Relaxed structures: Y2C

The crystal structure of Y2C was changed from R-3m to Cmcm or P63/mmc. The composition was held, and the atoms and the lattice relaxed within each structure's symmetry.

Y2C (R-3m), relaxed in optPBE-vdW (VASP):
{"group": "R-3m", "cell": {"a": 3.615, "c": 18.295}, "sites": [["C", "3a", 0, 0, 0], ["Y", "6c", 0, 0, 0.2594]]}

Y2C (Cmcm), unstable to distortion according to a learned potential, relaxed in r2SCAN (VASP):
{"group": "Cmcm", "cell": {"a": 3.572, "b": 15.494, "c": 5.112}, "sites": [["C", "4c", 0, 0.3125, 0.25], ["Y", "4c", 0, 0.083, 0.75], ["Y", "4c", 0, 0.3001, 0.75]]}

Y2C (Cmcm), unstable to distortion according to a learned potential, relaxed in PBEsol (VASP):
{"group": "Cmcm", "cell": {"a": 3.516, "b": 15.401, "c": 5.047}, "sites": [["C", "4c", 0, 0.3131, 0.25], ["Y", "4c", 0, 0.0835, 0.75], ["Y", "4c", 0, 0.3004, 0.75]]}

Y2C (Cmcm), unstable to distortion according to a learned potential, relaxed in optPBE-vdW (VASP):
{"group": "Cmcm", "cell": {"a": 3.574, "b": 15.441, "c": 5.115}, "sites": [["C", "4c", 0, 0.3131, 0.25], ["Y", "4c", 0, 0.0827, 0.75], ["Y", "4c", 0, 0.301, 0.75]]}

Y2C (P63/mmc), unstable to distortion according to a learned potential, relaxed in r2SCAN (VASP):
{"group": "P6_3/mmc", "cell": {"a": 3.591, "c": 12.505}, "sites": [["C", "2a", 0, 0, 0], ["Y", "4f", "1/3", "2/3", 0.1081]]}

Y2C (P63/mmc), unstable to distortion according to a learned potential, relaxed in PBEsol (VASP):
{"group": "P6_3/mmc", "cell": {"a": 3.539, "c": 12.503}, "sites": [["C", "2a", 0, 0, 0], ["Y", "4f", "1/3", "2/3", 0.1068]]}

Y2C (P63/mmc), unstable to distortion according to a learned potential, relaxed in optPBE-vdW (VASP):
{"group": "P6_3/mmc", "cell": {"a": 3.589, "c": 12.53}, "sites": [["C", "2a", 0, 0, 0], ["Y", "4f", "1/3", "2/3", 0.108]]}
